Computed properties of CsBiN (C2/m)

The starting structure is a calculated one from the Alexandria database (agm001064645).

Method
r2SCAN: meta-GGA DFT (our DFT code), gave the structure
HSE06: hybrid DFT (our DFT code), at the r2SCAN geometry
PBEsol: plane-wave DFT (our DFT code), relaxed for itself
HSE12s+SOC: hybrid DFT (our DFT code), at the r2SCAN geometry

Computing times, on virtual CPUs of a shared Intel Xeon server
Method | k-points | One run
r2SCAN (our DFT code) | 8×8×4 | 2.9 min on 1 CPU
r2SCAN (VASP) | 8×8×4 | not given
PBEsol (our DFT code) | 8×8×4 | 1.8 min on 1 CPU
r2SCAN+SOC (our DFT code) | 8×8×4 | 2.3 min on 4 CPUs
HSE06 (our DFT code) | 8×8×4 | 2.9 min on 6 CPUs
HSE12s+SOC (our DFT code) | 8×8×4 | 7.8 min on 16 CPUs
One run is the wall time to compute the 6-atom cell from scratch, at fixed geometry with those k-points, plus any analysis of its bands, orbitals and charges, which differs between methods.

HSE06 tends to make a metal's bands too wide and its moments too large, so a GGA is often nearer to measurement. HSE12s+SOC tends to make a metal's bands too wide and its moments too large, so a GGA is often nearer to measurement. HSE12s is a refit of the screened hybrid HSE06, with more exact exchange of half the range. The density of states is a broadened average over interpolated bands, and can be 20% or more from the value at the Fermi level itself.

Structure
The crystal is monoclinic (C2/m). Its primitive cell in extended XYZ format, in Å:
6
Lattice="4.7334 -2.7439 0.0505 4.7334 2.7439 0.0505 -2.7562 0 8.7332" pbc="T T T"
N 2.851 0 4.169
N 3.86 0 4.665
Cs -0.013 0 2.54
Cs 6.724 0 6.294
Bi 0.406 0 8.648
Bi 6.304 0 0.186

Properties
Property | Method and value
Formation energy (eV/atom) | r2SCAN gives −0.320, PBEsol gives −0.264
Volume per atom (Å³) | r2SCAN gives 37.94, PBEsol gives 36.27
Bulk modulus (GPa) | PBEsol gives 11
Density of states at E_F (states/eV per atom) | r2SCAN gives 0.56, HSE06 gives 0.42, PBEsol gives 0.54, HSE12s+SOC gives 0.46

It has no band gap in r2SCAN, and the states at the Fermi level are mainly N p. It has none in HSE06 or HSE12s+SOC either. The machine-learned potential PET-OMat-S disagrees on the volume per atom, giving 42.44 Å³.

Stability
At 0 K, the machine-learned potential PET-OMat-S finds it unstable, with imaginary vibration at the zone centre (down to 48i cm⁻¹).